Relaxed structures: BiSbTe3

One point defect at a time was put into a sheet of BiSbTe3: Sb vacancy; Te-on-Bi antisite. The perfect cell has 20 atoms. Its lattice was held, and the atoms relaxed.

A sheet of BiSbTe3, relaxed in LDA (VASP):
20
Lattice="0 -8.5206 0 7.3995 4.2603 0 0 0 20.4377" pbc="T T F"
Te 4.84 -4.26 6.501
Te 4.84 0 6.501
Te 1.311 -6.39 6.552
Te 1.311 -2.13 6.552
Bi 6.155 -2.13 8.201
Bi 6.155 2.13 8.201
Sb 2.471 -4.26 8.265
Sb 2.471 0 8.265
Te 0 -4.26 10.219
Te 3.7 -2.13 10.219
Te 0 0 10.219
Te 3.7 2.13 10.219
Bi 1.244 -6.39 12.237
Sb 4.929 -4.26 12.173
Bi 1.244 -2.13 12.237
Sb 4.929 0 12.173
Te 2.559 -4.26 13.937
Te 6.089 -2.13 13.885
Te 2.559 0 13.937
Te 6.089 2.13 13.885

A neutral Sb vacancy in a sheet of BiSbTe3, 20-atom cell, relaxed in LDA (VASP):
19
Lattice="0 -8.5206 0 7.3995 4.2603 0 0 0 20.4377" pbc="T T F"
Te 1.453 -6.434 6.518
Te 4.998 -4.26 6.48
Te 1.453 -2.087 6.518
Te 2.884 0 7.967
Sb 2.632 -4.26 8.19
Bi 6.323 -2.103 8.184
Bi 6.323 2.103 8.184
Te 0.065 0 10.019
Te 3.767 -2.132 10.115
Te 3.767 2.132 10.115
Te 0.108 -4.26 10.179
Sb 5.065 -4.26 11.963
Sb 5.029 0 12.058
Bi 1.344 -6.394 12.215
Bi 1.344 -2.127 12.215
Te 2.675 -4.26 13.814
Te 6.12 -2.094 13.763
Te 6.12 2.094 13.763
Te 2.647 0 13.882

A neutral Te-on-Bi antisite in a sheet of BiSbTe3, 20-atom cell, relaxed in LDA (VASP):
20
Lattice="0 -8.5206 0 7.3995 4.2603 0 0 0 20.4377" pbc="T T F"
Te 4.8 -4.277 6.544
Te 1.73 -2.13 6.484
Te 4.8 0.017 6.544
Te 1.285 -6.39 6.606
Te 6.148 2.13 7.935
Bi 6.177 -2.13 8.305
Sb 2.455 -4.272 8.35
Sb 2.455 0.011 8.35
Te 7.348 0.075 10.169
Te 3.703 2.13 10.234
Te 7.348 4.186 10.169
Te 3.686 -2.13 10.258
Bi 1.221 -6.39 12.114
Sb 4.905 -4.261 12.204
Sb 4.905 0.001 12.204
Bi 1.241 -2.13 12.294
Te 2.518 -4.301 13.918
Te 6.059 -2.13 13.871
Te 2.518 0.041 13.918
Te 6.092 2.13 13.903
